Relaxed structures: TaN

In TaN, every Ta atom was replaced by V, Nb, Ru or W. Each began in the structure of TaN, and the atoms and the lattice relaxed within its symmetry.

RuN (P-62m), unstable to distortion according to a learned potential, relaxed in PBEsol (VASP):
{"group": "P-62m", "cell": {"a": 5.192, "c": 2.689}, "sites": [["N", "3f", 0, 0.3638, 0], ["Ru", "1a", 0, 0, 0], ["Ru", "2d", "1/3", "2/3", 0.5]]}

WN (P-62m), relaxed in PBEsol (VASP):
{"group": "P-62m", "cell": {"a": 5.072, "c": 2.904}, "sites": [["N", "3f", 0, 0.3887, 0], ["W", "1a", 0, 0, 0], ["W", "2d", "1/3", "2/3", 0.5]]}

RuN (P-62m), held on the lattice of TaN, spin-polarized, relaxed in PBEsol (VASP):
{"group": "P-62m", "cell": {"a": 5.186, "c": 2.896}, "sites": [["N", "3f", 0, 0.366, 0], ["Ru", "1a", 0, 0, 0], ["Ru", "2d", "1/3", "2/3", 0.5]]}
